Relaxed structures: HfWMo2Si8

One point defect at a time was put into HfWMo2Si8: Si vacancy (next to 2 Hf, 1 Mo, 9 Si and 2 W); Si vacancy (next to 4 Mo, 5 Si and 1 W); Mo vacancy. The perfect cell has 24 atoms. Its lattice was held, and the atoms relaxed.

A neutral Si vacancy (next to 4 Mo, 5 Si and 1 W) in HfWMo2Si8 (Cmmm), 24-atom cell, relaxed in r2SCAN (VASP):
23
Lattice="0 0 -6.453 -6.4936 0 0 -3.2468 8.0084 0" pbc="T T T"
Si -5.05 1.418 -6.385
Si -1.443 1.418 -6.385
Si -3.247 2.742 -4.84
Si -6.494 5.146 -4.84
Si -3.247 5.289 -4.84
W -3.247 7.908 -4.84
Hf -6.494 7.995 -4.84
Si -5.05 1.418 -3.295
Si -1.443 1.418 -3.295
Mo -4.839 4.027 -3.187
Mo -1.654 4.027 -3.187
Si -8.18 6.619 -3.218
Si -4.807 6.619 -3.218
Hf -3.247 0.049 -1.613
Si -6.494 2.72 -1.613
Si -3.247 2.731 -1.613
Si -6.494 5.292 -1.613
Si -3.247 5.301 -1.613
W -3.247 7.969 -1.613
Mo -4.839 4.027 -0.039
Mo -1.654 4.027 -0.039
Si -8.18 6.619 -0.009
Si -4.807 6.619 -0.009

A neutral Si vacancy (next to 4 Mo, 5 Si and 1 W) in HfWMo2Si8 (Cmmm), 24-atom cell, relaxed in PBEsol (GPAW):
23
Lattice="0 0 -6.4363 -6.4766 0 0 -3.2383 8.0239 0" pbc="T T T"
Si -5.035 1.43 -6.358
Si -1.442 1.43 -6.358
Si -3.238 2.743 -4.827
Si -6.477 5.151 -4.827
Si -3.238 5.297 -4.827
W -3.238 7.921 -4.827
Hf -6.477 8.009 -4.827
Si -5.035 1.43 -3.296
Si -1.442 1.43 -3.296
Mo -4.828 4.033 -3.181
Mo -1.648 4.033 -3.181
Si -8.151 6.629 -3.21
Si -4.802 6.629 -3.21
Hf -3.238 0.051 -1.609
Si -6.477 2.725 -1.609
Si -3.238 2.728 -1.609
Si -6.477 5.303 -1.609
Si -3.238 5.31 -1.609
W -3.238 7.988 -1.609
Mo -4.828 4.033 -0.037
Mo -1.648 4.033 -0.037
Si -8.151 6.629 -0.008
Si -4.802 6.629 -0.008

A neutral Mo vacancy in HfWMo2Si8 (Cmmm), 24-atom cell, relaxed in r2SCAN (VASP):
{"group": "P2/m", "cell": {"a": 6.494, "b": 6.453, "c": 8.642, "beta": 112.07}, "sites": [["Hf", "2j", 0.5, 0.2496, 0], ["Mo", "1f", 0, 0.5, 0.5], ["Mo", "1g", 0.5, 0, 0.5], ["Mo", "1h", 0.5, 0.5, 0.5], ["Si", "2m", 0.1513, 0, 0.8296], ["Si", "2m", 0.3237, 0, 0.1701], ["Si", "2n", 0.15, 0.5, 0.8277], ["Si", "2n", 0.3252, 0.5, 0.1772], ["Si", "4o", 0.1644, 0.2431, 0.3416], ["Si", "4o", 0.3275, 0.2469, 0.6566], ["W", "2i", 0, 0.249, 0]]}

A neutral Mo vacancy in HfWMo2Si8 (Cmmm), 24-atom cell, relaxed in PBEsol (GPAW):
{"group": "P2/m", "cell": {"a": 6.477, "b": 6.436, "c": 8.653, "beta": 111.98}, "sites": [["Hf", "2j", 0.5, 0.2497, 0], ["Mo", "1f", 0, 0.5, 0.5], ["Mo", "1g", 0.5, 0, 0.5], ["Mo", "1h", 0.5, 0.5, 0.5], ["Si", "2m", 0.1528, 0, 0.8294], ["Si", "2m", 0.3247, 0, 0.1706], ["Si", "2n", 0.1507, 0.5, 0.8275], ["Si", "2n", 0.326, 0.5, 0.1776], ["Si", "4o", 0.1641, 0.2429, 0.342], ["Si", "4o", 0.3264, 0.2461, 0.6569], ["W", "2i", 0, 0.2489, 0]]}
